Trigonal Ca4In3 from first principles

The starting structure is a calculated one from the Alexandria database (agm003290231).

The geometry is from r2SCAN (our DFT code, 500 eV cutoff) under symmetry constraints. Single-point runs followed with the hybrid HSE06 (our DFT code). Values from PBEsol (our DFT code) and the machine-learned potential PET-OMat-S follow a separate relaxation.

Computing times, on virtual CPUs of a shared AMD EPYC server
Method | k-points | One run
r2SCAN (our DFT code) | 6×6×6 | 1.8 min on 2 CPUs
r2SCAN (VASP) | 6×6×6 | not given
PBEsol (our DFT code) | 6×6×6 | 1.8 min on 1 CPU
r2SCAN+D3(BJ) (our DFT code) | 6×6×6 | 67 s on 2 CPUs
HSE06 (our DFT code) | 6×6×6 | 77 s on 16 CPUs
PET-OMat-S | n/a | under 1 s on 1 CPU
One run is the wall time to compute the 14-atom cell from scratch, at fixed geometry with those k-points, plus any analysis of its bands, orbitals and charges, which differs between methods.

HSE06 tends to make a metal's bands too wide and its moments too large, so a GGA is often nearer to measurement. The density of states is a broadened average over interpolated bands, and can be 20% or more from the value at the Fermi level itself.

{"space_group": "R-3 (No. 148, hexagonal axes)", "abc_angstrom": [14.64, 14.64, 6.684], "angles": [90, 90, 120], "sites": [["Ca", "3a", 0, 0, 0], ["Ca", "3b", 0, 0, 0.5], ["Ca", "18f", 0.2017, 0.253, 0.1665], ["In", "18f", 0.221, 0.046, 0.3277]]}

At 0 K, PBEsol finds no imaginary vibration at the zone centre.

Property | r2SCAN | HSE06 | PBEsol | PET-OMat-S
Formation energy (eV/atom) | −0.510 | n/a | −0.446 | −0.423
Volume per atom (Å³) | 29.54 | n/a | 28.51 | 30.09
Bulk modulus (GPa) | n/a | n/a | 35 | 31
Density of states within 0.4 eV of E_F (states/eV per atom) | 0.47 | 0.40 | 0.54 | n/a
Shear modulus (GPa) | n/a | n/a | 21 | 14
Debye temperature from elasticity (K) | n/a | n/a | 242 | 203
Highest phonon at Γ (cm⁻¹) | n/a | n/a | 230 | 219

It has no band gap in r2SCAN. It has none in HSE06 either.